AgCuC2 (C2/m)

This crystal was derived from AgCuO2 (C2/m) by replacing O by C.

Method
We optimised the atoms and lattice with plane-wave PBEsol, keeping the symmetry. For comparison we relaxed it with r2SCAN.

Computing times, on virtual CPUs of a shared AMD EPYC server
Method | k-points | One run
PBEsol | 15×15×7 | 80 s on 1 CPU
r2SCAN | 15×15×7 | 45 s on 1 CPU
One run is the wall time to compute the 4-atom cell from scratch, at fixed geometry with those k-points, plus any analysis of its bands, orbitals and charges, which differs between methods.

The cell's proportions changed by 50% as it relaxed. A machine-learned potential finds that this structure, once disturbed, distorts and gains at least 975 meV per atom. The formation energy's elemental references include diamond-cubic C. The plasma energy is the unscreened one, from the bands' slopes on the Fermi surface, which was sampled on a fine grid of its own, and not on the k-mesh. It is not the plasmon's energy, which is shifted by transitions between bands. Among metals that have been measured, Drude fits to optical data mostly come within 10% of such values for simple and noble metals. They are up to about 40% lower for transition metals and their compounds, and lower still for strongly correlated ones. The mean over directions is a root mean square. The product ρλ of resistivity and mean free path follows from the Fermi surface alone, which was sampled on a fine grid of its own, and not on the k-mesh. It assumes one mean free path λ for all electrons, and gives neither ρ nor λ by itself. The smaller it is, the less resistivity a thin film's or wire's surfaces add. As a guide to real films it is rough: among metals that have been measured, fits to resistivity against thickness match it for some, and are larger for most, at times tenfold. The mean over directions is a harmonic one.

Properties
Method | Formation energy (eV/atom) | Volume per atom (Å³) | Drude plasma energy (mean over directions), in eV | Resistivity times mean free path, ρλ (mean over directions), in 10⁻¹⁶ Ω m²
PBEsol | 1.818 | 11.34 | 6.00 | 9.3
r2SCAN | 1.841 | 11.59 | 5.90 | 9.5

It has no band gap in PBEsol, and the states at the Fermi level are mainly C p. The hybrid HSE06 in a DFT program has no result, as it relaxes the parent to another structure. The hybrid HISS in a DFT program has no result, as it relaxes the parent to another structure.

Stability
At 0 K, PBEsol finds no imaginary vibration at the zone centre. In PBEsol it is unstable against its elements.

Structure
The crystal is monoclinic, C2/m (No. 12), with a = 6.604 Å, b = 2.749 Å, c = 5.581 Å, β = 116.5°. Its sites are C 4i (0.367, 0, 0.220); Cu 2c (0, 0, 1/2); Ag 2a (0, 0, 0).